Crystal record: ZrScTi2Ni8Ga4 (I4/mmm)

This crystal was derived from ScTiNi4Al2 (P4/mmm) by replacing 50% of the Sc by Zr in an ordered pattern, then replacing Al by Ga.

How was it computed?
VASP relaxed the cell in r2SCAN, with PBE PAW potentials (Sc_sv, Ti_sv, Ni, Ga_d, Zr_sv), a 450 eV cutoff, Gaussian smearing of 0.1 eV. A copy was also relaxed with the machine-learned potential PET-OMat-S.

Computing times, on virtual CPUs of a shared Intel Xeon server
Method | k-points | One run
r2SCAN (VASP) | 6×6×6 | 3.3 min on 16 CPUs
PET-OMat-S | n/a | under 1 s on 1 CPU
One run is the wall time to compute the 16-atom cell from scratch, at fixed geometry with those k-points, plus any analysis of its bands, orbitals and charges, which differs between methods.

The properties listed below are for a state with no moment on Ni. The density of states is a broadened average over interpolated bands, and can be 20% or more from the value at the Fermi level itself.

Where are the atoms?
{"space_group": "I4/mmm (No. 139)", "abc_angstrom": [5.906, 5.906, 11.99], "angles": [90, 90, 90], "sites": [["Ga", "4e", 0, 0, 0.2522], ["Ga", "4c", 0, 0.5, 0], ["Zr", "2a", 0, 0, 0], ["Sc", "2b", 0, 0, 0.5], ["Ti", "4d", 0, 0.5, 0.25], ["Ni", "16m", 0.2479, 0.2479, 0.1341]]}

What does the calculation predict?
Property | r2SCAN | PET-OMat-S
Formation energy (eV/atom) | −0.574 | −0.542
Volume per atom (Å³) | 13.07 | 13.38
Bulk modulus (GPa) | n/a | 152
Density of states within 0.4 eV of E_F (states/eV per atom) | 0.66 | n/a

It has no band gap in r2SCAN.

What is known of its stability?
At 0 K, PET-OMat-S finds no imaginary vibration in a supercell of 64 atoms.